Relaxed structures: NbNiAl2

In NbNiAl2, one Al atom in 18 (site 2 of 2) was replaced by Si or Ga. All runs used one cell of 36 atoms, in which the atoms and the lattice relaxed.

Si substituting for Al (site 2 of 2) in NbNiAl2 (I-4m2), 1 in 18, relaxed in PBEsol:
{"group": "I-4m2", "cell": {"a": 11.298, "c": 8.087}, "sites": [["Al", "2b", 0, 0, 0.5], ["Al", "8g", 0.1673, 0.1673, 0], ["Al", "8h", 0.1643, 0.3357, 0.75], ["Al", "8i", 0, 0.1638, 0.2512], ["Al", "8i", 0, 0.332, 0.4992], ["Nb", "2a", 0, 0, 0], ["Nb", "8g", 0.166, 0.166, 0.5], ["Nb", "8i", 0, 0.3364, 0.0087], ["Ni", "2d", 0, 0.5, 0.75], ["Ni", "8h", 0.1677, 0.3323, 0.25], ["Ni", "8i", 0, 0.1687, 0.7579], ["Si", "2c", 0, 0.5, 0.25]]}

Si substituting for Al (site 2 of 2) in NbNiAl2 (I-4m2), 1 in 18, relaxed in r2SCAN:
{"group": "I-4m2", "cell": {"a": 11.338, "c": 8.116}, "sites": [["Al", "2c", 0, 0.5, 0.25], ["Al", "8g", 0.1638, 0.1638, 0.5], ["Al", "8h", 0.1675, 0.3325, 0.75], ["Al", "8i", 0, 0.1681, 0.2494], ["Al", "8i", 0, 0.3369, 0.0016], ["Nb", "2d", 0, 0.5, 0.75], ["Nb", "8h", 0.1659, 0.3341, 0.25], ["Nb", "8i", 0, 0.1635, 0.7596], ["Ni", "2b", 0, 0, 0.5], ["Ni", "8g", 0.1685, 0.1685, 0], ["Ni", "8i", 0, 0.3309, 0.5097], ["Si", "2a", 0, 0, 0]]}

Ga substituting for Al (site 2 of 2) in NbNiAl2 (I-4m2), 1 in 18, relaxed in PBEsol:
{"group": "I-4m2", "cell": {"a": 11.339, "c": 8.061}, "sites": [["Al", "2b", 0, 0, 0.5], ["Al", "8g", 0.1665, 0.1665, 0], ["Al", "8h", 0.1631, 0.3369, 0.75], ["Al", "8i", 0, 0.1626, 0.2516], ["Al", "8i", 0, 0.3334, 0.4985], ["Ga", "2c", 0, 0.5, 0.25], ["Nb", "2a", 0, 0, 0], ["Nb", "8g", 0.167, 0.167, 0.5], ["Nb", "8i", 0, 0.333, 0.0083], ["Ni", "2d", 0, 0.5, 0.75], ["Ni", "8h", 0.1704, 0.3296, 0.25], ["Ni", "8i", 0, 0.1689, 0.7529]]}

Ga substituting for Al (site 2 of 2) in NbNiAl2 (I-4m2), 1 in 18, relaxed in r2SCAN:
{"group": "I-4m2", "cell": {"a": 11.378, "c": 8.093}, "sites": [["Al", "2b", 0, 0, 0.5], ["Al", "8g", 0.1664, 0.1664, 0], ["Al", "8h", 0.1623, 0.3377, 0.75], ["Al", "8i", 0, 0.1616, 0.252], ["Al", "8i", 0, 0.3333, 0.4991], ["Ga", "2c", 0, 0.5, 0.25], ["Nb", "2a", 0, 0, 0], ["Nb", "8g", 0.167, 0.167, 0.5], ["Nb", "8i", 0, 0.3329, 0.0097], ["Ni", "2d", 0, 0.5, 0.75], ["Ni", "8h", 0.1712, 0.3288, 0.25], ["Ni", "8i", 0, 0.1694, 0.7543]]}
